Relaxed structures: HfZrS3Se

In HfZrS3Se, one S atom in 12 (site 3 of 3) was replaced by Cl, Te or Bi. All runs used one cell of 24 atoms, in which the atoms and the lattice relaxed.

Cl substituting for S (site 3 of 3) in HfZrS3Se (P3m1), 1 in 12, spin-polarized, relaxed in r2SCAN+D3(BJ) (VASP):
{"group": "P3m1", "cell": {"a": 7.316, "c": 11.937}, "sites": [["Cl", "1a", 0, 0, 0.3645], ["Hf", "1b", "1/3", "2/3", 0.0018], ["Hf", "3d", 0.3334, 0.1667, 0.0019], ["S", "1a", 0, 0, 0.8834], ["S", "1c", "2/3", "1/3", 0.1205], ["S", "3d", 0.0002, 0.5001, 0.8832], ["S", "3d", 0.1668, 0.3335, 0.1206], ["S", "3d", 0.5011, 0.0021, 0.3718], ["Se", "1c", "2/3", "1/3", 0.6339], ["Se", "3d", 0.1654, 0.3308, 0.6289], ["Zr", "1b", "1/3", "2/3", 0.492], ["Zr", "3d", 0.343, 0.1715, 0.4949]]}

Cl substituting for S (site 3 of 3) in HfZrS3Se (P3m1), 1 in 12, spin-polarized, relaxed in PBE+D3(BJ) (GPAW):
{"group": "P3m1", "cell": {"a": 7.257, "c": 11.715}, "sites": [["Cl", "1a", 0, 0, 0.3619], ["Hf", "1b", "1/3", "2/3", 0.0009], ["Hf", "3d", 0.3334, 0.1667, 0.0016], ["S", "1a", 0, 0, 0.878], ["S", "1c", "2/3", "1/3", 0.1251], ["S", "3d", 0.167, 0.3341, 0.125], ["S", "3d", 0.5001, 0.0001, 0.8775], ["S", "3d", 0.5011, 0.0021, 0.3687], ["Se", "1c", "2/3", "1/3", 0.6381], ["Se", "3d", 0.1654, 0.3309, 0.6335], ["Zr", "1b", "1/3", "2/3", 0.4921], ["Zr", "3d", 0.3426, 0.1713, 0.4949]]}

Te substituting for S (site 3 of 3) in HfZrS3Se (P3m1), 1 in 12, relaxed in r2SCAN+D3(BJ) (VASP):
{"group": "P3m1", "cell": {"a": 7.38, "c": 12.157}, "sites": [["Hf", "1b", "1/3", "2/3", 0.9963], ["Hf", "3d", 0.3337, 0.1669, 0.9977], ["S", "1a", 0, 0, 0.883], ["S", "1c", "2/3", "1/3", 0.114], ["S", "3d", 0.0002, 0.5001, 0.3832], ["S", "3d", 0.1675, 0.335, 0.1124], ["S", "3d", 0.5005, 0.001, 0.882], ["Se", "1c", "2/3", "1/3", 0.6358], ["Se", "3d", 0.1661, 0.3323, 0.6326], ["Te", "1a", 0, 0, 0.3461], ["Zr", "1b", "1/3", "2/3", 0.4964], ["Zr", "3d", 0.3388, 0.1694, 0.5016]]}

Te substituting for S (site 3 of 3) in HfZrS3Se (P3m1), 1 in 12, relaxed in PBE+D3(BJ) (GPAW):
{"group": "P3m1", "cell": {"a": 7.314, "c": 11.89}, "sites": [["Hf", "1b", "1/3", "2/3", 0.9974], ["Hf", "3d", 0.3339, 0.167, 0.9979], ["S", "1a", 0, 0, 0.878], ["S", "1c", "2/3", "1/3", 0.1199], ["S", "3d", 0.0004, 0.5002, 0.3784], ["S", "3d", 0.1673, 0.3345, 0.1183], ["S", "3d", 0.5003, 0.0006, 0.8769], ["Se", "1c", "2/3", "1/3", 0.6399], ["Se", "3d", 0.1661, 0.3323, 0.6367], ["Te", "1a", 0, 0, 0.3418], ["Zr", "1b", "1/3", "2/3", 0.4952], ["Zr", "3d", 0.339, 0.1695, 0.5011]]}

Bi substituting for S (site 3 of 3) in HfZrS3Se (P3m1), 1 in 12, relaxed in r2SCAN+D3(BJ) (VASP):
{"group": "P3m1", "cell": {"a": 7.331, "c": 12.294}, "sites": [["Bi", "1a", 0, 0, 0.335], ["Hf", "1b", "1/3", "2/3", 0.998], ["Hf", "3d", 0.3341, 0.1671, 0.9961], ["S", "1a", 0, 0, 0.882], ["S", "1c", "2/3", "1/3", 0.1124], ["S", "3d", 0.0007, 0.5003, 0.8819], ["S", "3d", 0.1665, 0.3329, 0.1119], ["S", "3d", 0.5007, 0.0015, 0.3829], ["Se", "1c", "2/3", "1/3", 0.6394], ["Se", "3d", 0.1681, 0.3363, 0.634], ["Zr", "1b", "1/3", "2/3", 0.4937], ["Zr", "3d", 0.3386, 0.1693, 0.5064]]}

Bi substituting for S (site 3 of 3) in HfZrS3Se (P3m1), 1 in 12, relaxed in PBE+D3(BJ) (GPAW):
{"group": "P3m1", "cell": {"a": 7.26, "c": 11.987}, "sites": [["Bi", "1a", 0, 0, 0.3293], ["Hf", "1b", "1/3", "2/3", 0.0012], ["Hf", "3d", 0.3345, 0.1673, 0.9958], ["S", "1a", 0, 0, 0.8762], ["S", "1c", "2/3", "1/3", 0.1186], ["S", "3d", 0.0028, 0.5014, 0.8769], ["S", "3d", 0.1652, 0.3303, 0.119], ["S", "3d", 0.5008, 0.0017, 0.3773], ["Se", "1c", "2/3", "1/3", 0.6445], ["Se", "3d", 0.168, 0.3361, 0.6381], ["Zr", "1b", "1/3", "2/3", 0.4927], ["Zr", "3d", 0.3403, 0.1702, 0.5055]]}
